Computed properties of BaCuIn (C2/m)

This crystal was modelled from BaZnIn (C2/m) by replacing Zn by Cu.

VASP relaxed the cell in r2SCAN, with PBE PAW potentials (Cu, In_d, Ba_sv_GW), a 520 eV cutoff, Gaussian smearing of 0.1 eV. A copy was also relaxed with PBEsol (Quantum ESPRESSO) and the machine-learned potential PET-OMat-S.

Computing times, on virtual CPUs of a shared Intel Xeon server
Method | k-points | One run
r2SCAN (VASP) | 9×9×7 | not given
PBEsol (Quantum ESPRESSO) | 9×9×7 | 6.4 min on 16 CPUs
PET-OMat-S | n/a | under 1 s on 1 CPU
One run is the wall time to compute the 6-atom cell from scratch, at fixed geometry with those k-points, plus any analysis of its bands, orbitals and charges, which differs between methods.

The cell's proportions changed by 32% as it relaxed. The density of states is a broadened average over interpolated bands, and can be 20% or more from the value at the Fermi level itself.

Method | Formation energy (eV/atom) | Volume per atom (Å³) | Bulk modulus (GPa) | Density of states at E_F (states/eV per atom)
r2SCAN | −0.290 | 28.32 | n/a | 0.61
PBEsol | −0.226 | 26.70 | n/a | 0.64
PET-OMat-S | −0.240 | 29.27 | 32 | n/a

It has no band gap in r2SCAN, and the states at the Fermi level are mainly In p and Cu d.

At 0 K, PET-OMat-S finds no imaginary vibration in a supercell of 48 atoms.

data_BaCuIn
_symmetry_space_group_name_H-M 'C2/m'
_symmetry_Int_Tables_number 12
_cell_length_a 12.05
_cell_length_b 4.497
_cell_length_c 7.682
_cell_angle_alpha 90
_cell_angle_beta 125.29
_cell_angle_gamma 90
loop_
_atom_site_label
_atom_site_fract_x
_atom_site_fract_y
_atom_site_fract_z
Cu1 0.3814 0 0.3191
In1 0.7223 0 0.1074
Ba1 0.076 0 0.3044